Relaxed structures: InAl2BP4

One point defect at a time was put into InAl2BP4: B vacancy; P-on-Al antisite (site 1 of 2); O interstitial. The perfect cell has 32 atoms. Its lattice was held, and the atoms relaxed.

InAl2BP4 (R3m), relaxed in r2SCAN:
{"group": "R3m", "cell": {"a": 3.788, "c": 37.855}, "sites": [["Al", "3a", 0, 0, 0.5038], ["Al", "3a", 0, 0, 0.7527], ["B", "3a", 0, 0, 0.245], ["In", "3a", 0, 0, 0.995], ["P", "3a", 0, 0, 0.193], ["P", "3a", 0, 0, 0.4416], ["P", "3a", 0, 0, 0.691], ["P", "3a", 0, 0, 0.9279]]}

InAl2BP4 (R3m), relaxed in r2SCAN+D3(BJ)-ATM:
{"group": "R3m", "cell": {"a": 3.773, "c": 37.764}, "sites": [["Al", "3a", 0, 0, 0.5038], ["Al", "3a", 0, 0, 0.7527], ["B", "3a", 0, 0, 0.245], ["In", "3a", 0, 0, 0.9949], ["P", "3a", 0, 0, 0.193], ["P", "3a", 0, 0, 0.4416], ["P", "3a", 0, 0, 0.6911], ["P", "3a", 0, 0, 0.9279]]}

A neutral B vacancy in InAl2BP4 (R3m), 32-atom cell, spin-polarized, relaxed in r2SCAN:
{"group": "R3m", "cell": {"a": 7.576, "c": 37.855}, "sites": [["Al", "3a", 0, 0, 0.7433], ["Al", "3a", 0, 0, 0.9989], ["Al", "9b", 0.0179, 0.509, 0.9938], ["Al", "9b", 0.1683, 0.3366, 0.0813], ["B", "9b", 0.181, 0.3621, 0.5905], ["In", "3a", 0, 0, 0.5079], ["In", "9b", 0.0087, 0.5043, 0.5054], ["P", "3a", 0, 0, 0.061], ["P", "3a", 0, 0, 0.298], ["P", "3a", 0, 0, 0.5739], ["P", "3a", 0, 0, 0.8052], ["P", "9b", 0.005, 0.5025, 0.057], ["P", "9b", 0.0573, 0.5286, 0.572], ["P", "9b", 0.1676, 0.3351, 0.1438], ["P", "9b", 0.1681, 0.3361, 0.642]]}

A neutral B vacancy in InAl2BP4 (R3m), 32-atom cell, spin-polarized, relaxed in PBEsol (doubtful):
{"group": "R3m", "cell": {"a": 7.534, "c": 37.811}, "sites": [["Al", "3a", 0, 0, 0.0007], ["Al", "3a", 0, 0, 0.2573], ["Al", "9b", 0.0042, 0.5021, 0.2517], ["Al", "9b", 0.1775, 0.355, 0.3404], ["B", "9b", 0.0282, 0.5141, 0.743], ["In", "3a", 0, 0, 0.4911], ["In", "9b", 0.1715, 0.3429, 0.827], ["P", "3a", 0, 0, 0.1949], ["P", "3a", 0, 0, 0.4251], ["P", "3a", 0, 0, 0.7066], ["P", "3a", 0, 0, 0.9386], ["P", "9b", 0.002, 0.501, 0.1891], ["P", "9b", 0.0031, 0.5016, 0.6916], ["P", "9b", 0.1701, 0.3403, 0.277], ["P", "9b", 0.192, 0.3839, 0.7603]]}

A neutral B vacancy in InAl2BP4 (R3m), 32-atom cell, spin-polarized, relaxed in r2SCAN+D3(BJ)-ATM:
{"group": "R3m", "cell": {"a": 7.546, "c": 37.764}, "sites": [["Al", "3a", 0, 0, 0.7432], ["Al", "3a", 0, 0, 0.9989], ["Al", "9b", 0.0186, 0.5093, 0.9937], ["Al", "9b", 0.1683, 0.3367, 0.0813], ["B", "9b", 0.1806, 0.3613, 0.5904], ["In", "3a", 0, 0, 0.508], ["In", "9b", 0.0087, 0.5044, 0.5058], ["P", "3a", 0, 0, 0.061], ["P", "3a", 0, 0, 0.2973], ["P", "3a", 0, 0, 0.574], ["P", "3a", 0, 0, 0.8052], ["P", "9b", 0.0053, 0.5027, 0.0569], ["P", "9b", 0.0538, 0.5269, 0.5723], ["P", "9b", 0.1674, 0.3348, 0.1437], ["P", "9b", 0.168, 0.3359, 0.6419]]}

A neutral P-on-Al antisite (site 1 of 2) in InAl2BP4 (R3m), 32-atom cell, relaxed in r2SCAN:
{"group": "R3m", "cell": {"a": 7.576, "c": 37.855}, "sites": [["Al", "3a", 0, 0, 0.496], ["Al", "9b", 0.0007, 0.5004, 0.496], ["Al", "9b", 0.0024, 0.5012, 0.2478], ["B", "3a", 0, 0, 0.7545], ["B", "9b", 0.1668, 0.3337, 0.0883], ["In", "3a", 0, 0, 0.0056], ["In", "9b", 0.0015, 0.5007, 0.0052], ["P", "3a", 0, 0, 0.0724], ["P", "3a", 0, 0, 0.2474], ["P", "3a", 0, 0, 0.3068], ["P", "3a", 0, 0, 0.5582], ["P", "3a", 0, 0, 0.8065], ["P", "9b", 0.0003, 0.5001, 0.807], ["P", "9b", 0.0015, 0.5007, 0.0722], ["P", "9b", 0.0036, 0.5018, 0.5584], ["P", "9b", 0.1668, 0.3336, 0.6426]]}

A neutral P-on-Al antisite (site 1 of 2) in InAl2BP4 (R3m), 32-atom cell, relaxed in PBEsol:
{"group": "R3m", "cell": {"a": 7.534, "c": 37.811}, "sites": [["Al", "3a", 0, 0, 0.5042], ["Al", "9b", 0.1667, 0.3335, 0.8376], ["Al", "9b", 0.1683, 0.3366, 0.0851], ["B", "3a", 0, 0, 0.246], ["B", "9b", 0.0023, 0.5011, 0.2455], ["In", "3a", 0, 0, 0.9935], ["In", "9b", 0.168, 0.336, 0.3278], ["P", "3a", 0, 0, 0.194], ["P", "3a", 0, 0, 0.4419], ["P", "3a", 0, 0, 0.6943], ["P", "3a", 0, 0, 0.7531], ["P", "3a", 0, 0, 0.9271], ["P", "9b", 0.0001, 0.5001, 0.1934], ["P", "9b", 0.0008, 0.5004, 0.6904], ["P", "9b", 0.1671, 0.3342, 0.7748], ["P", "9b", 0.1684, 0.3369, 0.2608]]}

A neutral P-on-Al antisite (site 1 of 2) in InAl2BP4 (R3m), 32-atom cell, relaxed in r2SCAN+D3(BJ)-ATM:
{"group": "R3m", "cell": {"a": 7.546, "c": 37.764}, "sites": [["Al", "3a", 0, 0, 0.496], ["Al", "9b", 0.0006, 0.5003, 0.496], ["Al", "9b", 0.0025, 0.5013, 0.2478], ["B", "3a", 0, 0, 0.7544], ["B", "9b", 0.167, 0.3341, 0.0882], ["In", "3a", 0, 0, 0.0058], ["In", "9b", 0.0018, 0.5009, 0.0053], ["P", "3a", 0, 0, 0.0725], ["P", "3a", 0, 0, 0.2473], ["P", "3a", 0, 0, 0.3064], ["P", "3a", 0, 0, 0.5582], ["P", "3a", 0, 0, 0.8065], ["P", "9b", 0.0002, 0.5001, 0.807], ["P", "9b", 0.0018, 0.5009, 0.0723], ["P", "9b", 0.003, 0.5015, 0.5584], ["P", "9b", 0.1668, 0.3337, 0.6426]]}

A neutral O interstitial in InAl2BP4 (R3m), 32-atom cell, relaxed in r2SCAN:
33
Lattice="7.5756 0 0 -3.7878 -6.5607 0 -3.7878 2.1869 -12.6184" pbc="T T T"
In -0.259 2.034 -12.572
In -0.066 -4.333 -12.361
In -1.888 -1.176 -12.361
In 1.947 -1.066 -12.369
P -4.126 -4.572 -10.014
O -2.714 -3.757 -9.989
P 1.975 -1.05 -9.853
P 0.128 -4.322 -9.821
P -1.782 -1.013 -9.821
B 1.892 -3.42 -9.238
B -1.683 -3.162 -9.236
B 3.852 0.034 -9.225
B -0.119 0.063 -9.238
P -1.838 -3.251 -7.272
P 1.933 -3.289 -7.272
P 0.015 0.033 -7.272
P 3.82 0.016 -7.26
Al -1.866 -5.443 -6.436
Al -3.75 -2.18 -6.436
Al 0.042 -2.166 -6.434
Al -1.874 1.102 -6.373
P -1.892 -5.47 -4.075
P -0.03 -2.207 -4.094
P 3.79 -2.189 -4.075
P 1.898 -5.468 -4.027
Al 1.859 -1.117 -3.291
Al -3.778 -4.371 -3.213
Al -0.004 -4.38 -3.203
Al -1.898 -1.098 -3.203
P 1.638 -1.244 -0.993
P -0.008 -4.45 -0.86
P 3.84 -4.347 -0.877
P 5.614 -1.067 -0.86

A neutral O interstitial in InAl2BP4 (R3m), 32-atom cell, relaxed in PBEsol:
33
Lattice="7.5336 0 0 -3.7668 -6.5243 0 -3.7668 2.1748 -12.6036" pbc="T T T"
In -0.333 1.979 -12.551
In -0.086 -4.288 -12.324
In -1.871 -1.197 -12.324
In 1.964 -1.044 -12.332
P -4.109 -4.55 -10.004
O -2.689 -3.73 -10.019
P 0.133 -4.296 -9.8
P -1.767 -1.004 -9.8
P 1.955 -1.049 -9.822
B 1.886 -3.37 -9.241
B -1.666 -3.14 -9.246
B 3.847 0.043 -9.223
B -0.089 0.052 -9.241
P 1.926 -3.264 -7.278
P -1.831 -3.235 -7.289
P 0.022 0.033 -7.278
P 3.81 0.022 -7.266
Al -5.619 -5.422 -6.368
Al -1.849 -5.412 -6.43
Al -3.725 -2.162 -6.43
Al 0.04 -2.155 -6.433
P -1.874 -5.434 -4.071
P -0.033 -2.197 -4.096
P 3.776 -2.173 -4.071
P 1.892 -5.435 -4.021
Al 1.85 -1.11 -3.291
Al 0.002 -4.352 -3.181
Al -3.752 -4.344 -3.204
Al -1.882 -1.089 -3.181
P 1.548 -1.284 -1.003
P 3.846 -4.307 -0.868
P -0.005 -4.46 -0.838
P 5.555 -1.041 -0.838

A neutral O interstitial in InAl2BP4 (R3m), 32-atom cell, relaxed in r2SCAN+D3(BJ)-ATM:
33
Lattice="7.5459 0 0 -3.7729 -6.5349 0 -3.7729 2.1783 -12.588" pbc="T T T"
In -0.275 2.016 -12.539
In -0.071 -4.313 -12.326
In -1.882 -1.178 -12.326
In 1.944 -1.059 -12.336
P -4.108 -4.553 -9.99
O -2.697 -3.739 -9.983
P 0.13 -4.302 -9.797
P -1.771 -1.009 -9.797
P 1.968 -1.045 -9.827
B 1.888 -3.397 -9.216
B -1.67 -3.145 -9.22
B 3.839 0.035 -9.202
B -0.108 0.061 -9.216
P 1.925 -3.274 -7.254
P -1.834 -3.24 -7.261
P 0.017 0.032 -7.254
P 3.807 0.017 -7.242
Al -1.858 -5.421 -6.418
Al -3.735 -2.171 -6.418
Al 0.038 -2.159 -6.417
Al -1.864 1.099 -6.356
P -1.884 -5.447 -4.065
P -0.032 -2.2 -4.085
P 3.776 -2.18 -4.065
P 1.891 -5.446 -4.017
Al 1.851 -1.113 -3.285
Al -3.762 -4.354 -3.204
Al -0.003 -4.362 -3.191
Al -1.89 -1.094 -3.191
P 1.614 -1.249 -0.996
P -0.009 -4.441 -0.856
P 3.828 -4.328 -0.875
P 5.585 -1.06 -0.856
